Relaxed structures: BiIn2Sb3Te9

One point defect at a time was put into BiIn2Sb3Te9: Sb-on-In antisite (site 1 of 2); Te vacancy (site 7 of 9); F interstitial. The perfect cell has 30 atoms. Its lattice was held, and the atoms relaxed.

BiIn2Sb3Te9 (P1), relaxed in rVV10:
30
Lattice="0 -8.8017 0 10.2581 -2.2004 0.1541 1.4205 2.2004 11.2964" pbc="T T T"
Te 10.219 -6.602 0.269
Te 10.219 -2.201 0.269
Te 3.771 -6.607 0.825
Te 3.771 -2.206 0.825
In 8.382 -8.797 1.589
In 8.382 -4.396 1.589
In 2.379 -8.807 2.291
In 2.379 -4.406 2.291
Te 6.956 -6.596 3.012
Te 6.956 -2.195 3.012
Te 0.557 -6.6 3.65
Te 0.557 -2.199 3.65
Te 4.321 -4.401 4.608
Te 4.321 0 4.608
Bi 8.911 -6.602 5.395
Bi 8.911 -2.201 5.395
Sb 2.77 -6.601 6.035
Sb 2.77 -2.2 6.035
Te 7.321 -8.8 6.915
Te 7.321 -4.399 6.915
Te 0.96 -4.401 7.542
Te 0.96 0 7.542
Te 4.761 -6.603 8.394
Te 4.761 -2.202 8.394
Sb 9.364 -4.402 9.181
Sb 9.364 -0.001 9.181
Sb 3.24 -4.4 9.848
Sb 3.24 0 9.848
Te 7.838 -6.601 10.599
Te 7.838 -2.2 10.599

BiIn2Sb3Te9 (P1), relaxed in r2SCAN+D3(BJ):
30
Lattice="0 -8.5788 0 10.4044 -2.1447 0.0695 1.3523 2.1447 10.9924" pbc="T T T"
Te 10.39 -6.435 0.178
Te 10.39 -2.146 0.178
Te 3.703 -6.433 0.812
Te 3.703 -2.144 0.812
In 8.602 -8.578 1.484
In 8.602 -4.289 1.484
In 2.296 -4.287 2.209
In 2.296 0.002 2.209
Te 7.159 -6.433 2.829
Te 7.159 -2.144 2.829
Te 0.517 -6.437 3.542
Te 0.517 -2.147 3.542
Te 4.204 -4.291 4.462
Te 4.204 -0.001 4.462
Bi 9.036 -6.433 5.185
Bi 9.036 -2.144 5.185
Sb 2.701 -6.436 5.884
Sb 2.701 -2.146 5.884
Te 7.462 -8.578 6.67
Te 7.462 -4.289 6.67
Te 0.917 -4.289 7.345
Te 0.917 0 7.345
Te 4.668 -6.436 8.155
Te 4.668 -2.147 8.155
Sb 9.475 -8.578 8.849
Sb 9.475 -4.289 8.849
Sb 3.163 -4.289 9.571
Sb 3.163 0.001 9.571
Te 8.004 -6.433 10.259
Te 8.004 -2.143 10.259

A neutral Sb-on-In antisite (site 1 of 2) in BiIn2Sb3Te9 (P1), 30-atom cell, relaxed in rVV10:
30
Lattice="0 -8.8017 0 10.2581 -2.2004 0.1541 1.4205 2.2004 11.2964" pbc="T T T"
Te 10.242 -6.556 0.208
Te 10.251 -2.244 0.211
Te 3.761 -6.596 0.821
Te 3.762 -2.212 0.814
Sb 8.372 -8.798 1.635
In 8.41 -4.4 1.607
In 2.386 -8.807 2.296
In 2.357 -4.401 2.293
Te 6.886 -6.581 3.032
Te 6.881 -2.217 3.024
Te 0.536 -2.195 3.621
Te 0.571 -6.605 3.666
Te 4.318 -4.399 4.591
Te 4.329 -0.002 4.604
Bi 8.907 -6.605 5.405
Bi 8.891 -2.198 5.406
Sb 2.803 -6.6 6.048
Sb 2.802 -2.202 6.052
Te 7.327 -8.797 6.923
Te 7.321 -4.404 6.913
Te 0.963 -4.4 7.528
Te 11.203 -2.202 7.685
Te 4.784 -6.594 8.386
Te 4.779 -2.207 8.369
Sb 9.386 -4.396 9.192
Sb 9.393 -0.009 9.202
Sb 3.248 -4.4 9.836
Sb 3.22 0.004 9.856
Te 7.813 -6.602 10.632
Te 7.858 -2.2 10.603

A neutral Sb-on-In antisite (site 1 of 2) in BiIn2Sb3Te9 (P1), 30-atom cell, relaxed in r2SCAN+D3(BJ):
30
Lattice="0 -8.5788 0 10.4044 -2.1447 0.0695 1.3523 2.1447 10.9924" pbc="T T T"
Te 0.008 -4.245 0.066
Te 0.019 -0.04 0.069
Te 3.702 -6.43 0.81
Te 3.697 -2.155 0.804
Sb 8.544 -8.575 1.518
In 8.623 -4.293 1.489
In 2.275 -4.292 2.201
In 2.297 -0.003 2.203
Te 7.077 -6.406 2.863
Te 7.072 -2.174 2.85
Te 0.498 -2.139 3.524
Te 0.549 -6.437 3.578
Te 4.207 -4.288 4.438
Te 4.212 -0.003 4.45
Bi 9.044 -6.438 5.198
Bi 9.027 -2.141 5.195
Sb 2.728 -6.432 5.878
Sb 2.738 -2.147 5.892
Te 7.473 -8.574 6.683
Te 7.47 -4.292 6.676
Te 0.921 -4.29 7.335
Te 0.904 0.001 7.332
Te 4.687 -2.149 8.127
Te 4.697 -6.426 8.151
Sb 9.507 -8.586 8.865
Sb 9.502 -4.283 8.857
Sb 3.188 -4.295 9.554
Sb 3.141 0.009 9.588
Te 7.956 -6.433 10.269
Te 8.022 -2.145 10.263

A neutral Te vacancy (site 7 of 9) in BiIn2Sb3Te9 (P1), 30-atom cell, relaxed in rVV10:
29
Lattice="0 -8.8017 0 10.2581 -2.2004 0.1541 1.4205 2.2004 11.2964" pbc="T T T"
Te 10.244 -6.593 0.229
Te 10.22 -2.216 0.182
Te 3.868 -2.236 0.77
In 8.491 -8.821 1.604
In 8.417 -4.398 1.616
In 2.23 -0.113 2.302
In 2.214 -4.234 2.366
Te 6.928 -6.626 2.977
Te 6.989 -2.185 3.025
Te 0.577 -6.571 3.696
Te 0.488 -2.182 3.729
Te 4.369 -4.411 4.562
Te 4.4 0.016 4.556
Bi 8.773 -6.646 5.347
Bi 8.878 -2.154 5.45
Sb 2.857 -6.633 5.987
Sb 2.884 -2.156 5.997
Te 7.233 -8.793 6.938
Te 7.295 -4.396 6.923
Te 1.042 -4.413 7.598
Te 0.98 0.013 7.551
Te 4.797 -6.581 8.402
Te 4.79 -2.237 8.374
Sb 9.354 -4.379 9.212
Sb 9.326 -0.019 9.235
Sb 3.093 -4.429 9.675
Sb 3.316 -0.019 9.845
Te 7.864 -6.561 10.678
Te 7.818 -2.246 10.656

A neutral F interstitial in BiIn2Sb3Te9 (P1), 30-atom cell, relaxed in rVV10:
31
Lattice="0 -8.8017 0 10.2581 -2.2004 0.1541 1.4205 2.2004 11.2964" pbc="T T T"
Te 0.091 -4.276 0.008
Te 0.098 -0.094 0.019
Te 3.79 -6.583 0.836
Te 3.748 -2.215 0.834
F 9.39 -8.785 1.441
In 8.541 -4.413 1.535
In 7.339 -8.798 1.76
In 2.374 -8.794 2.279
In 2.309 -4.408 2.263
Te 6.849 -6.389 3.124
Te 6.824 -2.421 3.093
Te 0.535 -2.188 3.652
Te 0.654 -6.614 3.751
Te 4.207 -4.411 4.632
Te 4.303 0.001 4.62
Bi 8.966 -6.602 5.417
Bi 8.919 -2.2 5.398
Sb 2.682 -6.604 6.003
Sb 2.82 -2.205 6.092
Te 7.342 -8.798 6.922
Te 7.345 -4.407 6.922
Te 0.957 -4.402 7.569
Te 11.159 -2.206 7.72
Te 4.799 -6.562 8.328
Te 4.835 -2.23 8.332
Sb 9.356 -4.396 9.205
Sb 9.387 -0.019 9.197
Sb 3.389 -4.427 9.764
Sb 3.129 0.032 9.944
Te 7.636 -6.611 10.446
Te 7.858 -2.2 10.633

A neutral F interstitial in BiIn2Sb3Te9 (P1), 30-atom cell, relaxed in r2SCAN+D3(BJ):
31
Lattice="0 -8.5788 0 10.4044 -2.1447 0.0695 1.3523 2.1447 10.9924" pbc="T T T"
Te 0.115 -4.177 0.027
Te 0.113 -0.083 0.046
Te 3.754 -6.419 0.804
Te 3.695 -2.151 0.801
F 9.404 -8.557 1.38
In 8.725 -4.304 1.437
In 7.402 -8.574 1.663
In 2.312 -8.566 2.188
In 2.269 -4.297 2.177
Te 6.969 -2.394 2.942
Te 6.997 -6.191 2.977
Te 0.505 -2.138 3.543
Te 0.656 -6.443 3.645
Te 4.135 -4.305 4.478
Te 4.203 0.002 4.468
Bi 9.106 -6.439 5.194
Bi 9.058 -2.138 5.167
Sb 2.641 -6.434 5.853
Sb 2.765 -2.154 5.923
Te 7.509 -8.583 6.678
Te 7.529 -4.288 6.678
Te 0.924 -4.292 7.361
Te 11.27 -2.149 7.428
Te 4.729 -6.415 8.101
Te 4.741 -2.165 8.084
Sb 9.512 -8.591 8.865
Sb 9.484 -4.289 8.882
Sb 3.345 -4.321 9.473
Sb 3.039 0.037 9.673
Te 7.75 -6.441 10.056
Te 8.029 -2.144 10.285
